Relaxed structures: CuInSe2

The amount of Ni in CuInSe2 was varied, by putting it in place of one Cu atom in cells of 40 and 16 atoms. In each cell the atoms and the lattice relaxed.

Ni substituting for Cu in CuInSe2 (I-42d), 10% Ni, spin-polarized, relaxed in r2SCAN (doubtful: the run may have ended in a false, metastable or unconverged electronic or spin state):
{"group": "I-4", "cell": {"a": 12.951, "c": 11.715}, "sites": [["Cu", "2a", 0, 0, 0], ["Cu", "8g", 0.0995, 0.801, 0.7507], ["Cu", "8g", 0.0999, 0.3006, 0.4999], ["In", "2b", 0, 0, 0.5], ["In", "2d", 0, 0.5, 0.75], ["In", "8g", 0.1001, 0.3005, 0.9988], ["In", "8g", 0.1003, 0.7983, 0.2505], ["Ni", "2c", 0, 0.5, 0.25], ["Se", "8g", 0.0393, 0.1435, 0.8749], ["Se", "8g", 0.0437, 0.6625, 0.6259], ["Se", "8g", 0.055, 0.6348, 0.1255], ["Se", "8g", 0.0618, 0.1563, 0.375], ["Se", "8g", 0.2374, 0.7446, 0.8758]]}

Ni substituting for Cu in CuInSe2 (I-42d), 10% Ni, spin-polarized, relaxed in PBEsol:
{"group": "I-4", "cell": {"a": 12.877, "c": 11.582}, "sites": [["Cu", "2a", 0, 0, 0], ["Cu", "8g", 0.0998, 0.3017, 0.4985], ["Cu", "8g", 0.1004, 0.8002, 0.7497], ["In", "2b", 0, 0, 0.5], ["In", "2d", 0, 0.5, 0.75], ["In", "8g", 0.0985, 0.3002, 0.0009], ["In", "8g", 0.101, 0.7995, 0.2498], ["Ni", "2c", 0, 0.5, 0.25], ["Se", "8g", 0.036, 0.1433, 0.875], ["Se", "8g", 0.0432, 0.6635, 0.6247], ["Se", "8g", 0.0561, 0.6322, 0.129], ["Se", "8g", 0.0634, 0.1573, 0.3749], ["Se", "8g", 0.2355, 0.7431, 0.8763]]}

Ni substituting for Cu in CuInSe2 (I-42d), 10% Ni, spin-polarized, relaxed in r2SCAN+rVV10 (doubtful: the run may have ended in a false, metastable or unconverged electronic or spin state):
{"group": "I-4", "cell": {"a": 12.884, "c": 11.663}, "sites": [["Cu", "2a", 0, 0, 0], ["Cu", "8g", 0.0995, 0.8012, 0.7507], ["Cu", "8g", 0.0999, 0.3006, 0.5], ["In", "2b", 0, 0, 0.5], ["In", "2d", 0, 0.5, 0.75], ["In", "8g", 0.1, 0.3005, 0.9988], ["In", "8g", 0.1003, 0.7982, 0.2505], ["Ni", "2c", 0, 0.5, 0.25], ["Se", "8g", 0.039, 0.1433, 0.8748], ["Se", "8g", 0.0435, 0.6629, 0.6259], ["Se", "8g", 0.0552, 0.6344, 0.1255], ["Se", "8g", 0.0621, 0.1565, 0.375], ["Se", "8g", 0.237, 0.7445, 0.8758]]}

Ni substituting for Cu in CuInSe2 (I-42d), 25% Ni, spin-polarized, relaxed in r2SCAN:
16
Lattice="-2.9223 2.92 5.7372 2.9223 -2.92 5.7372 5.8559 5.8512 0" pbc="T T T"
In 2.931 5.848 2.883
Se 1.45 1.645 4.272
Se 4.395 4.204 4.312
Cu 2.93 -2.901 5.736
In 0.009 -0.004 5.737
In 5.842 0.01 5.737
Cu 2.92 2.906 5.736
Se 1.649 -1.454 7.206
Se 4.202 1.459 7.206
Se 1.636 4.385 7.163
Se 4.225 7.312 7.163
Ni 2.925 0.003 8.601
In 0.003 2.923 8.599
Cu 2.931 5.848 8.597
Se 1.478 1.281 10.009
Se 4.389 4.573 10.05

Ni substituting for Cu in CuInSe2 (I-42d), 25% Ni, spin-polarized, relaxed in PBEsol:
16
Lattice="-2.8726 2.8779 5.7825 2.8726 -2.8779 5.7825 5.7365 5.7471 0" pbc="T T T"
In 2.87 -0.002 2.908
Ni -0.002 2.876 2.897
Cu 5.739 2.871 2.894
Se 1.398 1.675 4.299
Se 4.297 4.106 4.342
Cu 2.888 -2.857 5.783
In 0.023 -0.005 5.784
In 5.718 0.001 5.784
Cu 2.853 2.853 5.783
Se 1.622 4.313 7.225
Se 4.11 7.185 7.225
Se 1.7 -1.405 7.261
Se 4.041 1.4 7.261
In 5.739 2.871 8.653
Se 1.47 1.198 10.081
Se 4.308 4.514 10.124

Ni substituting for Cu in CuInSe2 (I-42d), 25% Ni, spin-polarized, relaxed in r2SCAN+rVV10:
16
Lattice="-2.9095 2.9066 5.7015 2.9095 -2.9066 5.7015 5.831 5.8252 0" pbc="T T T"
In 2.918 5.822 2.866
Se 1.445 1.641 4.246
Se 4.377 4.179 4.286
Cu 2.916 -2.885 5.7
In 0.01 -0.006 5.701
In 5.815 0.012 5.701
Cu 2.909 2.891 5.7
Se 1.634 4.365 7.117
Se 4.203 7.279 7.117
Se 1.647 -1.447 7.163
Se 4.178 1.453 7.163
Ni 2.912 0.003 8.549
In 0.003 2.91 8.544
Cu 2.918 5.822 8.541
Se 1.47 1.271 9.947
Se 4.37 4.559 9.987

Ni substituting for Cu in CuInSe2 (I-42d), 25% Ni, spin-polarized, relaxed in HSE06:
16
Lattice="-2.8746 2.9448 5.8798 2.8746 -2.9448 5.8798 5.7211 5.8616 0" pbc="T T T"
Ni -0.007 2.938 2.946
In 2.868 -0.007 2.95
Cu 5.728 2.924 2.953
Se 1.395 1.574 4.404
Se 4.281 4.264 4.41
In 5.714 0.02 5.903
Cu -2.821 2.922 5.859
Cu 2.807 2.953 5.859
In 5.742 5.828 5.903
Se 1.615 -1.508 7.337
Se 4.12 1.494 7.337
Se 1.54 4.423 7.352
Se 4.167 7.314 7.352
In 5.728 2.924 8.818
Se 1.465 1.357 10.284
Se 4.301 4.528 10.29

Ni substituting for Cu in CuInSe2 (I-42d), 25% Ni, spin-polarized, relaxed in PBE0-1/3:
16
Lattice="-2.8733 2.9371 5.8616 2.8733 -2.9371 5.8616 5.7172 5.845 0" pbc="T T T"
In 2.866 -0.007 2.937
Ni -0.007 2.93 2.948
Cu 5.725 2.915 2.943
Se 1.403 1.553 4.394
Se 4.279 4.267 4.395
Cu -2.827 2.915 5.842
Cu 2.812 2.945 5.842
In 5.713 0.017 5.883
In 5.736 5.813 5.883
Se 1.595 -1.501 7.314
Se 4.137 1.486 7.314
Se 1.527 4.41 7.327
Se 4.176 7.295 7.327
In 5.725 2.915 8.788
Se 1.455 1.37 10.255
Se 4.297 4.501 10.256
